Relaxed structures: RuMo3Si8

A uniaxial stress strained RuMo3Si8 along [010]. Positive strain is tensile. Indices refer to the conventional cell of the ordered crystal (Cmmm). On the tetragonal axes of the simpler crystal in which Mo and Ru aren't told apart, [010] is of the type <001>. The atoms and the rest of the lattice relaxed, so that the only stress is the imposed one.

RuMo3Si8 (Cmmm), -2% uniaxial strain along [010], relaxed in PBEsol (VASP):
{"group": "Cmmm", "cell": {"a": 6.877, "b": 14.511, "c": 3.559}, "sites": [["Mo", "2a", 0, 0, 0], ["Mo", "4f", 0.25, 0.25, 0.5], ["Ru", "2b", 0, 0.5, 0], ["Si", "4j", 0, 0.1228, 0.5], ["Si", "4j", 0, 0.3815, 0.5], ["Si", "8p", 0.248, 0.3748, 0]]}

RuMo3Si8 (Cmmm), -1% uniaxial strain along [010], relaxed in PBEsol (VASP):
{"group": "Cmmm", "cell": {"a": 6.857, "b": 14.659, "c": 3.548}, "sites": [["Mo", "2a", 0, 0, 0], ["Mo", "4f", 0.25, 0.25, 0.5], ["Ru", "2b", 0, 0.5, 0], ["Si", "4j", 0, 0.1229, 0.5], ["Si", "4j", 0, 0.3814, 0.5], ["Si", "8p", 0.2482, 0.3748, 0]]}

RuMo3Si8 (Cmmm), +1% uniaxial strain along [010], relaxed in PBEsol (VASP):
{"group": "Cmmm", "cell": {"a": 6.821, "b": 14.956, "c": 3.527}, "sites": [["Mo", "2a", 0, 0, 0], ["Mo", "4f", 0.25, 0.25, 0.5], ["Ru", "2b", 0, 0.5, 0], ["Si", "4j", 0, 0.1229, 0.5], ["Si", "4j", 0, 0.3811, 0.5], ["Si", "8p", 0.2485, 0.3748, 0]]}

RuMo3Si8 (Cmmm), +2% uniaxial strain along [010], relaxed in PBEsol (VASP):
{"group": "Cmmm", "cell": {"a": 6.807, "b": 15.104, "c": 3.516}, "sites": [["Mo", "2a", 0, 0, 0], ["Mo", "4f", 0.25, 0.25, 0.5], ["Ru", "2b", 0, 0.5, 0], ["Si", "4j", 0, 0.123, 0.5], ["Si", "4j", 0, 0.381, 0.5], ["Si", "8p", 0.2487, 0.3748, 0]]}

RuMo3Si8 (Cmmm), +2% uniaxial strain along [010], other dimensions held, relaxed in PBEsol (VASP):
{"group": "Cmmm", "cell": {"a": 6.838, "b": 15.104, "c": 3.537}, "sites": [["Mo", "2a", 0, 0, 0], ["Mo", "4f", 0.25, 0.25, 0.5], ["Ru", "2b", 0, 0.5, 0], ["Si", "4j", 0, 0.1229, 0.5], ["Si", "4j", 0, 0.3811, 0.5], ["Si", "8p", 0.2486, 0.3748, 0]]}
